Computed properties of WTiSiN (Pmm2)

WTiSiN was derived from WMoSiN (Pmm2; itself made from Mo2CN by substitution) by replacing Mo by Ti.

We optimised the atoms and lattice with plane-wave r2SCAN, keeping the symmetry. For comparison we relaxed it with PBEsol.

Computing times, on virtual CPUs of a shared AMD EPYC server
Method | k-points | One run
r2SCAN | 13×12×6 | 44 s on 1 CPU
PBEsol | 13×12×6 | 30 s on 1 CPU
r2SCAN+D3(BJ)-ATM | 13×12×6 | 26 s on 1 CPU
HSE06 | 11×10×5 | 51 s on 2 CPUs
One run is the wall time to compute the 4-atom cell from scratch, at fixed geometry with those k-points, plus any analysis of its bands, orbitals and charges, which differs between methods.

The plasma energy is the unscreened one, from the bands' slopes on the Fermi surface, which was sampled on a fine grid of its own, and not on the k-mesh. It is not the plasmon's energy, which is shifted by transitions between bands. Among metals that have been measured, Drude fits to optical data mostly come within 10% of such values for simple and noble metals. They are up to about 40% lower for transition metals and their compounds, and lower still for strongly correlated ones. The mean over directions is a root mean square. Spin-orbit coupling can matter with W: in tests on metals with 5d elements, it lowered the plasma energy by 5% typically and 17% at most. The resistivity is only the part that phonons cause in a perfect, ordered crystal, by the Boltzmann equation with harmonic phonons and no thermal expansion. In tests, half of 74 compounds measured 1.1 to 2 times r2SCAN's value, or 1.2 to 2.1 times PBEsol's, in part from their defects. A quarter measured more, carbides often several times as much, and a few about a third less than was computed. Spin-orbit coupling is left out, and can matter with W: in tests with Ta, W, Re, Ir and Pt, leaving it out put the resistivity 4 to 36% low. The mean over directions is the inverse of the mean conductivity, and is near a polycrystal's value.

data_WTiSiN
_symmetry_space_group_name_H-M 'Pmm2'
_symmetry_Int_Tables_number 25
_cell_length_a 2.795
_cell_length_b 2.814
_cell_length_c 6.463
_cell_angle_alpha 90
_cell_angle_beta 90
_cell_angle_gamma 90
loop_
_atom_site_label
_atom_site_fract_x
_atom_site_fract_y
_atom_site_fract_z
N1 0 0.5 0.4939
Si1 0 0 0.9696
Ti1 0.5 0.5 0.244
W1 0.5 0 0.6258

Property | Method and value
Formation energy (eV/atom) | r2SCAN gives −0.472, PBEsol gives −0.560
Volume per atom (Å³) | r2SCAN gives 12.71, PBEsol gives 12.51
Resistivity from phonons at 300 K (mean over directions), in μΩ cm | r2SCAN gives 33.5, PBEsol gives 27.6
Drude plasma energy (mean over directions), in eV | r2SCAN gives 3.93, PBEsol gives 3.91

It has no band gap in r2SCAN, and the states at the Fermi level are mainly Ti d and W d. It has none in HSE06 either.

At 0 K, r2SCAN finds no imaginary vibration in a supercell of 160 atoms.